Relaxed structures: Sr2ZnTeO6

In Sr2ZnTeO6, every Zn atom was replaced by Ca, Mn, Ni or Cd. Each began in the structure of Sr2ZnTeO6, and the atoms and the lattice relaxed within its symmetry.

Sr2ZnTeO6 (C2/m), relaxed in PBEsol (GPAW):
{"group": "C2/m", "cell": {"a": 9.679, "b": 5.592, "c": 5.665, "beta": 125.56}, "sites": [["O", "4i", 0.2407, 0.5, 0.302], ["O", "8j", 0.0329, 0.2579, 0.7947], ["Sr", "4i", 0.2499, 0.5, 0.7535], ["Te", "2b", 0, 0.5, 0], ["Zn", "2c", 0, 0, 0.5]]}

Sr2CaTeO6 (C2/m), unstable to distortion according to a learned potential, relaxed in PBEsol (GPAW):
{"group": "C2/m", "cell": {"a": 9.963, "b": 5.773, "c": 5.847, "beta": 124.79}, "sites": [["Ca", "2c", 0, 0, 0.5], ["O", "4i", 0.2268, 0.5, 0.3112], ["O", "8j", 0.0476, 0.2657, 0.8213], ["Sr", "4i", 0.2469, 0, 0.2358], ["Te", "2b", 0, 0.5, 0]]}

Sr2NiTeO6 (C2/m), spin-polarized, relaxed in PBEsol (GPAW):
{"group": "C2/m", "cell": {"a": 9.625, "b": 5.545, "c": 5.637, "beta": 125.67}, "sites": [["Ni", "2c", 0, 0, 0.5], ["O", "4i", 0.2429, 0.5, 0.3054], ["O", "8j", 0.034, 0.2556, 0.7935], ["Sr", "4i", 0.2492, 0.5, 0.7527], ["Te", "2b", 0, 0.5, 0]]}

Sr2CdTeO6 (C2/m), unstable to distortion according to a learned potential, relaxed in PBEsol (GPAW):
{"group": "C2/m", "cell": {"a": 9.918, "b": 5.728, "c": 5.841, "beta": 124.76}, "sites": [["Cd", "2c", 0, 0, 0.5], ["O", "4i", 0.2273, 0.5, 0.3151], ["O", "8j", 0.0507, 0.2639, 0.8241], ["Sr", "4i", 0.2475, 0, 0.237], ["Te", "2b", 0, 0.5, 0]]}

Sr2NiTeO6 (C2/m), held on the lattice of Sr2ZnTeO6, spin-polarized, relaxed in PBEsol (GPAW):
{"group": "C2/m", "cell": {"a": 9.679, "b": 5.592, "c": 5.665, "beta": 125.56}, "sites": [["Ni", "2c", 0, 0, 0.5], ["O", "4i", 0.2422, 0.5, 0.3049], ["O", "8j", 0.0344, 0.2564, 0.7945], ["Sr", "4i", 0.2496, 0.5, 0.7537], ["Te", "2b", 0, 0.5, 0]]}
